Relaxed structures: NaBr

Films of NaBr were cut with (001) or (110) faces. Each has the bulk's composition, and bare surfaces. The in-plane lattice was held at the bulk's, and all atoms relaxed.

The (001) surface of NaBr (Fm-3m), 11.9 Å film, relaxed in PBEsol (VASP):
8
Lattice="4.1829 0 0 0 4.1829 0 0 0 21.8953" pbc="T T F"
Br 0 0 6.442
Na 2.091 2.091 6.584
Na 0 0 9.42
Br 2.091 2.091 9.491
Br 0 0 12.405
Na 2.091 2.091 12.476
Na 0 0 15.311
Br 2.091 2.091 15.454

The (001) surface of NaBr (Fm-3m), 11.9 Å film, relaxed in AM05 (SIESTA):
8
Lattice="4.2605 0 0 0 4.2605 0 0 0 21.8953" pbc="T T F"
Br 0 0 6.376
Na 2.13 2.13 6.524
Na 0 0 9.393
Br 2.13 2.13 9.465
Br 0 0 12.43
Na 2.13 2.13 12.502
Na 0 0 15.371
Br 2.13 2.13 15.519

The (110) surface of NaBr (Fm-3m), 12.6 Å film, relaxed in PBEsol (VASP):
12
Lattice="4.1829 0 0 0 5.9156 0 0 0 23.4833" pbc="T T F"
Br 2.091 0 6.445
Na 2.091 2.958 6.7
Na 0 0 8.457
Br 0 2.958 8.627
Br 2.091 0 10.651
Na 2.091 2.958 10.768
Na 0 0 12.715
Br 0 2.958 12.832
Br 2.091 0 14.856
Na 2.091 2.958 15.026
Na 0 0 16.784
Br 0 2.958 17.038

The (110) surface of NaBr (Fm-3m), 12.6 Å film, relaxed in AM05 (SIESTA):
12
Lattice="4.2605 0 0 0 6.0252 0 0 0 23.4833" pbc="T T F"
Br 2.13 0 6.381
Na 2.13 3.013 6.658
Na 0 0 8.393
Br 0 3.013 8.582
Br 2.13 0 10.638
Na 2.13 3.013 10.767
Na 0 0 12.716
Br 0 3.013 12.845
Br 2.13 0 14.901
Na 2.13 3.013 15.09
Na 0 0 16.825
Br 0 3.013 17.102
